Relaxed structures: VSnS4

Biaxial strain was applied to VSnS4 in the (100) plane. Positive strain is tensile. Indices refer to the conventional cell of the ordered crystal (P2/m). On the hexagonal axes of the simpler crystal in which V and Sn aren't told apart, (100) is of the type {0001}. The atoms and the rest of the lattice relaxed, so that the only stress is the imposed one.

VSnS4 (P2/m), -3% biaxial strain in the (100) plane, spin-polarized, relaxed in PBE+D3(BJ) (GPAW):
{"group": "P2/m", "cell": {"a": 5.598, "b": 3.343, "c": 6.079, "beta": 90.75}, "sites": [["S", "2m", 0.264, 0, 0.307], ["S", "2n", 0.2536, 0.5, 0.8519], ["Sn", "1f", 0, 0.5, 0.5], ["V", "1a", 0, 0, 0]]}

VSnS4 (P2/m), +3% biaxial strain in the (100) plane, spin-polarized, relaxed in PBE+D3(BJ) (GPAW):
{"group": "P2/m", "cell": {"a": 5.267, "b": 3.55, "c": 6.455, "beta": 90.52}, "sites": [["S", "2m", 0.2618, 0, 0.3036], ["S", "2n", 0.2527, 0.5, 0.8525], ["Sn", "1f", 0, 0.5, 0.5], ["V", "1a", 0, 0, 0]]}

VSnS4 (P2/m), +3% biaxial strain in the (100) plane, other dimensions held, spin-polarized, relaxed in PBE+D3(BJ) (GPAW):
{"group": "P2/m", "cell": {"a": 5.414, "b": 3.55, "c": 6.455, "beta": 90.71}, "sites": [["S", "2m", 0.2558, 0, 0.3044], ["S", "2n", 0.2473, 0.5, 0.8532], ["Sn", "1f", 0, 0.5, 0.5], ["V", "1a", 0, 0, 0]]}
